Relaxed structures: BaSrHf2O6

Biaxial strain was applied to BaSrHf2O6 in the (001) plane. Positive strain is tensile. The atoms and the rest of the lattice relaxed, so that the only stress is the imposed one.

BaSrHf2O6 (Fm-3m), -1.2% biaxial strain in the (001) plane, relaxed in r2SCAN (VASP):
{"group": "I4/mmm", "cell": {"a": 5.778, "c": 8.32}, "sites": [["Ba", "2a", 0, 0, 0], ["Hf", "4d", 0, 0.5, 0.25], ["O", "4c", 0, 0.5, 0], ["O", "8f", 0.25, 0.25, 0.25], ["Sr", "2b", 0, 0, 0.5]]}

BaSrHf2O6 (Fm-3m), -1.2% biaxial strain in the (001) plane, relaxed in PBE (GPAW):
{"group": "I4/mmm", "cell": {"a": 5.848, "c": 8.42}, "sites": [["Ba", "2a", 0, 0, 0], ["Hf", "4d", 0, 0.5, 0.25], ["O", "4c", 0, 0.5, 0], ["O", "8f", 0.25, 0.25, 0.25], ["Sr", "2b", 0, 0, 0.5]]}

BaSrHf2O6 (Fm-3m), -2.4% biaxial strain in the (001) plane, relaxed in r2SCAN (VASP):
{"group": "I4/mmm", "cell": {"a": 5.708, "c": 8.373}, "sites": [["Ba", "2a", 0, 0, 0], ["Hf", "4d", 0, 0.5, 0.25], ["O", "4c", 0, 0.5, 0], ["O", "8f", 0.25, 0.25, 0.25], ["Sr", "2b", 0, 0, 0.5]]}

BaSrHf2O6 (Fm-3m), -2.4% biaxial strain in the (001) plane, relaxed in PBE (GPAW):
{"group": "I4/mmm", "cell": {"a": 5.777, "c": 8.471}, "sites": [["Ba", "2a", 0, 0, 0], ["Hf", "4d", 0, 0.5, 0.25], ["O", "4c", 0, 0.5, 0], ["O", "8f", 0.25, 0.25, 0.25], ["Sr", "2b", 0, 0, 0.5]]}

BaSrHf2O6 (Fm-3m), -3.6% biaxial strain in the (001) plane, relaxed in r2SCAN (VASP):
{"group": "I4/mmm", "cell": {"a": 5.638, "c": 8.43}, "sites": [["Ba", "2b", 0, 0, 0.5], ["Hf", "4d", 0, 0.5, 0.25], ["O", "4c", 0, 0.5, 0], ["O", "8f", 0.25, 0.25, 0.25], ["Sr", "2a", 0, 0, 0]]}

BaSrHf2O6 (Fm-3m), -3.6% biaxial strain in the (001) plane, relaxed in PBE (GPAW):
{"group": "I4/mmm", "cell": {"a": 5.706, "c": 8.528}, "sites": [["Ba", "2b", 0, 0, 0.5], ["Hf", "4d", 0, 0.5, 0.25], ["O", "4c", 0, 0.5, 0], ["O", "8f", 0.25, 0.25, 0.25], ["Sr", "2a", 0, 0, 0]]}

BaSrHf2O6 (Fm-3m), -3.6% biaxial strain in the (001) plane, other dimensions held, relaxed in r2SCAN (VASP):
{"group": "I4/mmm", "cell": {"a": 5.638, "c": 8.271}, "sites": [["Ba", "2b", 0, 0, 0.5], ["Hf", "4d", 0, 0.5, 0.25], ["O", "4c", 0, 0.5, 0], ["O", "8f", 0.25, 0.25, 0.25], ["Sr", "2a", 0, 0, 0]]}

BaSrHf2O6 (Fm-3m), -3.6% biaxial strain in the (001) plane, other dimensions held, relaxed in PBE (GPAW):
{"group": "I4/mmm", "cell": {"a": 5.706, "c": 8.371}, "sites": [["Ba", "2b", 0, 0, 0.5], ["Hf", "4d", 0, 0.5, 0.25], ["O", "4c", 0, 0.5, 0], ["O", "8f", 0.25, 0.25, 0.25], ["Sr", "2a", 0, 0, 0]]}
